Relaxed structures: TiSb2

In TiSb2, every Sb atom was replaced by Si, Ru or In. Each began in the structure of TiSb2, and the atoms and the lattice relaxed within its symmetry.

TiSi2 (I4/mcm), unstable to distortion according to a learned potential, relaxed in PBEsol:
{"group": "I4/mcm", "cell": {"a": 6.096, "c": 5.063}, "sites": [["Si", "8h", 0.1544, 0.3456, 0], ["Ti", "4a", 0, 0, 0.25]]}

TiIn2 (P4/mmm), spin-polarized, relaxed in PBEsol:
{"group": "P4/mmm", "cell": {"a": 4.915, "c": 2.953}, "sites": [["In", "2f", 0, 0.5, 0], ["Ti", "1b", 0, 0, 0.5]]}

TiRu2 (I4/mcm), held on the lattice of TiSb2, relaxed in PBEsol:
{"group": "I4/mcm", "cell": {"a": 6.638, "c": 5.707}, "sites": [["Ru", "8h", 0.2099, 0.2901, 0], ["Ti", "4a", 0, 0, 0.25]]}
